Hf3Zr3GaSb2 (P-62m)

The starting structure is a calculated one from the Open Quantum Materials Database.

How was it computed?
Our DFT code relaxed the cell in r2SCAN, with our DFT code's soft PAW datasets, plane waves to 500 eV, Gaussian smearing of 0.1 eV. A copy was also relaxed with PBEsol (our DFT code) and the machine-learned potential PET-OMAD-S.

Computing times, on virtual CPUs of a shared AMD EPYC server
Method | k-points | One run
r2SCAN (our DFT code) | 5×5×8 | 88 s on 1 CPU
r2SCAN (VASP) | 5×5×8 | not given
PBEsol (our DFT code) | 5×5×8 | 53 s on 1 CPU
HSE06 (our DFT code) | 5×5×8 | 1.8 min on 8 CPUs
PET-OMAD-S | n/a | under 1 s on 1 CPU
One run is the wall time to compute the 9-atom cell from scratch, at fixed geometry with those k-points, plus any analysis of its bands, orbitals and charges, which differs between methods.

The density of states is a broadened average over interpolated bands, and can be 20% or more from the value at the Fermi level itself.

Where are the atoms?
The crystal is hexagonal (P-62m). Its primitive cell in JSON:
{"lattice_angstrom": [[3.7755, 6.5394, 0.0], [-7.5511, 0.0, 0.0], [0.0, 0.0, 3.9231]], "species": ["Ga", "Zr", "Zr", "Zr", "Sb", "Sb", "Hf", "Hf", "Hf"], "fractional": [[0.0, 0.0, 0.5], [0.0, 0.4022, 0.5], [0.4022, 0.0, 0.5], [0.5978, 0.5978, 0.5], [0.6667, 0.3333, 0.0], [0.3333, 0.6667, 0.0], [0.0, 0.7582, 0.0], [0.7582, 0.0, 0.0], [0.2418, 0.2418, 0.0]]}

What does the calculation predict?
Method | Formation energy (eV/atom) | Volume per atom (Å³) | Bulk modulus (GPa) | Density of states at E_F (states/eV per atom)
r2SCAN | −0.704 | 21.52 | n/a | 0.33
PBEsol | −0.661 | 20.93 | 127 | 0.34
PET-OMAD-S | −0.636 | 21.00 | 110 | n/a

It has no band gap in r2SCAN, and the states at the Fermi level are mainly Zr d and Hf d. It has none in HSE06 either.

What is known of its stability?
At 0 K, PBEsol finds no imaginary vibration at the zone centre.